Relaxed structures: CaV2O6

In CaV2O6, every V atom was replaced by P, As or Sb. Each began in the structure of CaV2O6, and the atoms and the lattice relaxed within its symmetry.

CaV2O6 (C2/m), relaxed in optPBE-vdW (VASP):
{"group": "C2/m", "cell": {"a": 10.09, "b": 3.669, "c": 7.213, "beta": 104.12}, "sites": [["Ca", "2a", 0, 0, 0], ["O", "4i", 0.0818, 0, 0.7228], ["O", "4i", 0.1441, 0.5, 0.1238], ["O", "4i", 0.2484, 0.5, 0.6015], ["V", "4i", 0.2316, 0, 0.6694]]}

CaP2O6 (C2/m), unstable to distortion according to a learned potential, relaxed in optPBE-vdW (VASP):
{"group": "C2/m", "cell": {"a": 10.599, "b": 3.848, "c": 6.158, "beta": 103.29}, "sites": [["Ca", "2a", 0, 0, 0], ["O", "4i", 0.1224, 0.5, 0.1664], ["O", "4i", 0.1225, 0, 0.7388], ["O", "4i", 0.2455, 0, 0.4037], ["P", "4i", 0.2475, 0, 0.6684]]}

CaP2O6 (C2/m), unstable to distortion according to a learned potential, relaxed in optB86b-vdW (VASP):
{"group": "C2/m", "cell": {"a": 10.494, "b": 3.767, "c": 6.153, "beta": 103.21}, "sites": [["Ca", "2a", 0, 0, 0], ["O", "4i", 0.118, 0, 0.7344], ["O", "4i", 0.1246, 0.5, 0.1628], ["O", "4i", 0.247, 0, 0.4038], ["P", "4i", 0.2455, 0, 0.6686]]}

CaP2O6 (C2/m), unstable to distortion according to a learned potential, relaxed in r2SCAN (our DFT code):
{"group": "C2/m", "cell": {"a": 10.797, "b": 3.763, "c": 6.045, "beta": 101.82}, "sites": [["Ca", "2a", 0, 0, 0], ["O", "4i", 0.1125, 0.5, 0.1837], ["O", "4i", 0.1417, 0, 0.7696], ["O", "4i", 0.2422, 0, 0.4021], ["P", "4i", 0.2436, 0.5, 0.3269]]}

CaP2O6 (C2/m), unstable to distortion according to a learned potential, relaxed in HSE06 (our DFT code):
{"group": "C2/m", "cell": {"a": 10.768, "b": 3.723, "c": 6.116, "beta": 101.39}, "sites": [["Ca", "2a", 0, 0, 0], ["O", "4i", 0.1152, 0.5, 0.185], ["O", "4i", 0.1392, 0, 0.7642], ["O", "4i", 0.2435, 0, 0.4038], ["P", "4i", 0.245, 0.5, 0.3292]]}

CaP2O6 (C2/m), unstable to distortion according to a learned potential, relaxed in LDA (CP2K):
{"group": "C2/m", "cell": {"a": 10.61, "b": 3.691, "c": 6.07, "beta": 102.4}, "sites": [["Ca", "2a", 0, 0, 0], ["O", "4i", 0.1173, 0.5, 0.1721], ["O", "4i", 0.1308, 0, 0.7562], ["O", "4i", 0.2444, 0, 0.4025], ["P", "4i", 0.2485, 0.5, 0.3268]]}

CaAs2O6 (C2/m), unstable to distortion according to a learned potential, relaxed in optPBE-vdW (VASP):
{"group": "C2/m", "cell": {"a": 10.667, "b": 3.926, "c": 6.63, "beta": 103.86}, "sites": [["As", "4i", 0.2361, 0, 0.6719], ["Ca", "2a", 0, 0, 0], ["O", "4i", 0.0902, 0, 0.7189], ["O", "4i", 0.1275, 0.5, 0.1344], ["O", "4i", 0.2485, 0, 0.3996]]}

CaAs2O6 (C2/m), unstable to distortion according to a learned potential, relaxed in optB86b-vdW (VASP):
{"group": "C2/m", "cell": {"a": 10.496, "b": 3.875, "c": 6.596, "beta": 103.94}, "sites": [["As", "4i", 0.2342, 0, 0.6717], ["Ca", "2a", 0, 0, 0], ["O", "4i", 0.0857, 0, 0.7158], ["O", "4i", 0.129, 0.5, 0.1314], ["O", "4i", 0.2496, 0, 0.3999]]}

CaAs2O6 (C2/m), unstable to distortion according to a learned potential, relaxed in r2SCAN (our DFT code):
{"group": "C2/m", "cell": {"a": 10.808, "b": 3.862, "c": 6.501, "beta": 103.23}, "sites": [["As", "4i", 0.2428, 0, 0.6739], ["Ca", "2a", 0, 0, 0], ["O", "4i", 0.1055, 0, 0.7352], ["O", "4i", 0.121, 0.5, 0.1474], ["O", "4i", 0.2469, 0, 0.3995]]}

CaAs2O6 (C2/m), unstable to distortion according to a learned potential, relaxed in HSE06 (our DFT code):
{"group": "C2/m", "cell": {"a": 11.377, "b": 3.852, "c": 6.319, "beta": 100.92}, "sites": [["As", "4i", 0.2402, 0.5, 0.3168], ["Ca", "2a", 0, 0, 0], ["O", "4i", 0.1019, 0.5, 0.1794], ["O", "4i", 0.1422, 0, 0.7923], ["O", "4i", 0.2399, 0, 0.3967]]}

CaAs2O6 (C2/m), unstable to distortion according to a learned potential, relaxed in LDA (CP2K):
{"group": "C2/m", "cell": {"a": 10.36, "b": 3.845, "c": 6.469, "beta": 104.31}, "sites": [["As", "4i", 0.2347, 0, 0.6722], ["Ca", "2a", 0, 0, 0], ["O", "4i", 0.0869, 0, 0.7159], ["O", "4i", 0.1275, 0.5, 0.1307], ["O", "4i", 0.2483, 0, 0.3982]]}

CaSb2O6 (C2/m), relaxed in PBEsol (our DFT code):
{"group": "C2/m", "cell": {"a": 10.09, "b": 3.935, "c": 7.309, "beta": 119.36}, "sites": [["Ca", "2a", 0, 0, 0], ["O", "4i", 0.01, 0, 0.6797], ["O", "4i", 0.1562, 0.5, 0.1215], ["O", "4i", 0.2047, 0.5, 0.5629], ["Sb", "4i", 0.1755, 0, 0.6084]]}

CaSb2O6 (C2/m), relaxed in optPBE-vdW (VASP):
{"group": "C2/m", "cell": {"a": 10.212, "b": 3.973, "c": 7.357, "beta": 119.01}, "sites": [["Ca", "2a", 0, 0, 0], ["O", "4i", 0.0087, 0, 0.6793], ["O", "4i", 0.158, 0.5, 0.1184], ["O", "4i", 0.2042, 0.5, 0.5625], ["Sb", "4i", 0.1754, 0, 0.6101]]}

CaSb2O6 (C2/m), relaxed in optB86b-vdW (VASP):
{"group": "C2/m", "cell": {"a": 10.13, "b": 3.945, "c": 7.282, "beta": 118.97}, "sites": [["Ca", "2a", 0, 0, 0], ["O", "4i", 0.0082, 0, 0.68], ["O", "4i", 0.157, 0.5, 0.1161], ["O", "4i", 0.2042, 0.5, 0.5629], ["Sb", "4i", 0.1757, 0, 0.6111]]}

CaSb2O6 (C2/m), relaxed in HSE06 (our DFT code):
{"group": "C2/m", "cell": {"a": 10.032, "b": 3.906, "c": 7.343, "beta": 118.79}, "sites": [["Ca", "2a", 0, 0, 0], ["O", "4i", 0.0091, 0, 0.6758], ["O", "4i", 0.1598, 0.5, 0.1291], ["O", "4i", 0.2023, 0.5, 0.5593], ["Sb", "4i", 0.1745, 0, 0.6058]]}

CaSb2O6 (C2/m), relaxed in LDA (CP2K):
{"group": "C2/m", "cell": {"a": 10.09, "b": 3.934, "c": 7.225, "beta": 119.35}, "sites": [["Ca", "2a", 0, 0, 0], ["O", "4i", 0.0091, 0, 0.681], ["O", "4i", 0.1537, 0.5, 0.1125], ["O", "4i", 0.2078, 0.5, 0.5663], ["Sb", "4i", 0.1769, 0, 0.614]]}

CaSb2O6 (C2/m), held on the lattice of CaV2O6, relaxed in PBEsol (our DFT code):
{"group": "C2/m", "cell": {"a": 10.46, "b": 3.616, "c": 7.165, "beta": 101.85}, "sites": [["Ca", "2a", 0, 0, 0], ["O", "4i", 0.0554, 0, 0.7106], ["O", "4i", 0.1425, 0.5, 0.0854], ["O", "4i", 0.2261, 0, 0.392], ["Sb", "4i", 0.2269, 0, 0.6938]]}

CaSb2O6 (C2/m), held on the lattice of CaV2O6, relaxed in HSE06 (our DFT code):
{"group": "C2/m", "cell": {"a": 10.702, "b": 3.632, "c": 7.139, "beta": 100.92}, "sites": [["Ca", "2a", 0, 0, 0], ["O", "4i", 0.0655, 0, 0.7164], ["O", "4i", 0.1399, 0.5, 0.0973], ["O", "4i", 0.2317, 0, 0.3951], ["Sb", "4i", 0.2304, 0, 0.6916]]}
